Relaxed structures: HfS2

In HfS2, one Hf atom in 9 was replaced by Fe or Te. All runs used one cell of 27 atoms, in which the atoms and the lattice relaxed.

Fe substituting for Hf in HfS2 (P-3m1), 1 in 9, spin-polarized, relaxed in r2SCAN+rVV10:
{"group": "R-3m", "cell": {"a": 10.82, "c": 17.522}, "sites": [["Fe", "3a", 0, 0, 0], ["Hf", "6c", 0, 0, 0.3329], ["Hf", "18f", 0, 0.3315, 0], ["S", "18h", 0.1062, 0.2125, 0.9198], ["S", "18h", 0.1106, 0.5553, 0.9175], ["S", "18h", 0.1109, 0.5555, 0.251]]}

Fe substituting for Hf in HfS2 (P-3m1), 1 in 9, spin-polarized, relaxed in rVV10 (doubtful):
{"group": "R-3m", "cell": {"a": 10.887, "c": 17.531}, "sites": [["Fe", "3a", 0, 0, 0], ["Hf", "6c", 0, 0, 0.3318], ["Hf", "18f", 0, 0.3302, 0], ["S", "18h", 0.1034, 0.2068, 0.9201], ["S", "18h", 0.1097, 0.5549, 0.916], ["S", "18h", 0.111, 0.2219, 0.5834]]}

Te substituting for Hf in HfS2 (P-3m1), 1 in 9, relaxed in r2SCAN+rVV10:
{"group": "R-3m", "cell": {"a": 10.965, "c": 17.643}, "sites": [["Hf", "6c", 0, 0, 0.3349], ["Hf", "18f", 0, 0.3358, 0], ["S", "18h", 0.1036, 0.5518, 0.5845], ["S", "18h", 0.1103, 0.2207, 0.2523], ["S", "18h", 0.1108, 0.5554, 0.2518], ["Te", "3a", 0, 0, 0]]}

Te substituting for Hf in HfS2 (P-3m1), 1 in 9, relaxed in rVV10:
{"group": "R-3m", "cell": {"a": 11.089, "c": 17.516}, "sites": [["Hf", "6c", 0, 0, 0.3354], ["Hf", "18f", 0, 0.3359, 0], ["S", "18h", 0.1018, 0.5509, 0.5825], ["S", "18h", 0.1102, 0.2205, 0.2511], ["S", "18h", 0.1106, 0.5553, 0.2502], ["Te", "3a", 0, 0, 0]]}
